Relaxed structures: FeCoSn4

One point defect at a time was put into FeCoSn4: Sn-on-Fe antisite; Co vacancy; Sn vacancy. The perfect cell has 24 atoms. Its lattice was held, and the atoms relaxed.

FeCoSn4 (I422), spin-polarized, relaxed in r2SCAN:
{"group": "I422", "cell": {"a": 6.568, "c": 5.307}, "sites": [["Co", "2b", 0, 0, 0.5], ["Fe", "2a", 0, 0, 0], ["Sn", "8j", 0.1623, 0.3377, 0.25]]}

A neutral Sn-on-Fe antisite in FeCoSn4 (I422), 24-atom cell, spin-polarized, relaxed in r2SCAN:
{"group": "I422", "cell": {"a": 9.288, "c": 10.615}, "sites": [["Co", "4c", 0, 0.5, 0], ["Co", "4e", 0, 0, 0.2487], ["Fe", "2b", 0, 0, 0.5], ["Fe", "4d", 0, 0.5, 0.25], ["Sn", "2a", 0, 0, 0], ["Sn", "16k", 0.0882, 0.2478, 0.3735], ["Sn", "16k", 0.0922, 0.2665, 0.868]]}

A neutral Sn-on-Fe antisite in FeCoSn4 (I422), 24-atom cell, spin-polarized, relaxed in PBEsol:
{"group": "I422", "cell": {"a": 8.94, "c": 10.749}, "sites": [["Co", "4c", 0, 0.5, 0], ["Co", "4e", 0, 0, 0.232], ["Fe", "2b", 0, 0, 0.5], ["Fe", "4d", 0, 0.5, 0.25], ["Sn", "2a", 0, 0, 0], ["Sn", "16k", 0.0853, 0.2465, 0.374], ["Sn", "16k", 0.0897, 0.2708, 0.8685]]}

A neutral Co vacancy in FeCoSn4 (I422), 24-atom cell, spin-polarized, relaxed in r2SCAN:
{"group": "I422", "cell": {"a": 9.288, "c": 10.615}, "sites": [["Co", "2b", 0, 0, 0.5], ["Co", "4d", 0, 0.5, 0.25], ["Fe", "4c", 0, 0.5, 0], ["Fe", "4e", 0, 0, 0.2616], ["Sn", "16k", 0.0837, 0.2474, 0.1287], ["Sn", "16k", 0.0883, 0.252, 0.6246]]}

A neutral Co vacancy in FeCoSn4 (I422), 24-atom cell, spin-polarized, relaxed in PBEsol:
{"group": "I422", "cell": {"a": 8.94, "c": 10.749}, "sites": [["Co", "2b", 0, 0, 0.5], ["Co", "4d", 0, 0.5, 0.25], ["Fe", "4c", 0, 0.5, 0], ["Fe", "4e", 0, 0, 0.2479], ["Sn", "16k", 0.0818, 0.2504, 0.1275], ["Sn", "16k", 0.0842, 0.2488, 0.6251]]}

A neutral Sn vacancy in FeCoSn4 (I422), 24-atom cell, spin-polarized, relaxed in r2SCAN:
23
Lattice="0 -6.5679 5.3073 -6.5679 0 5.3073 0 -6.5679 -5.3073" pbc="T T T"
Co -0.156 -6.51 -2.545
Sn -1.009 -4.294 -1.325
Sn -2.294 -7.649 -1.228
Fe -0.014 -6.573 0.02
Sn -2.266 -12.118 1.327
Sn -1.131 -8.798 1.312
Sn -2.15 -5.434 1.327
Sn -5.514 -4.415 1.341
Sn -1.027 -2.15 1.35
Fe -3.289 -3.298 2.634
Fe -3.258 -9.914 2.722
Sn -5.451 -8.689 3.775
Sn -2.248 -7.636 3.9
Sn -4.365 -5.578 3.881
Sn -1.011 -4.293 3.979
Sn -4.352 -12.099 4.061
Sn -5.406 -2.167 4.186
Fe -0.062 -6.542 5.239
Co -3.226 -3.44 5.199
Co -3.263 -9.835 5.292
Sn -4.4 -7.684 6.634
Sn -5.434 -4.311 6.611
Co -6.551 -6.547 7.976

A neutral Sn vacancy in FeCoSn4 (I422), 24-atom cell, spin-polarized, relaxed in PBEsol:
23
Lattice="0 -6.3215 5.3745 -6.3215 0 5.3745 0 -6.3215 -5.3745" pbc="T T T"
Co -0.146 -6.259 -2.592
Sn -2.169 -7.381 -1.277
Sn -1.008 -4.15 -1.338
Fe -0.018 -6.326 0.024
Co -3.136 -3.166 0.051
Sn -2.171 -11.653 1.344
Sn -1.135 -8.47 1.335
Sn -2.038 -5.198 1.344
Sn -0.979 -2.025 1.348
Sn -5.309 -4.296 1.353
Co -0.006 -6.297 2.636
Fe -3.116 -9.563 2.74
Fe -3.166 -3.179 2.663
Sn -5.203 -8.359 3.843
Sn -2.14 -7.381 3.964
Sn -4.22 -5.329 3.964
Sn -0.989 -4.169 4.026
Sn -4.22 -11.622 4.098
Sn -5.199 -2.042 4.219
Fe -0.081 -6.276 5.322
Co -3.099 -3.307 5.28
Sn -4.275 -7.435 6.718
Sn -5.185 -4.14 6.714
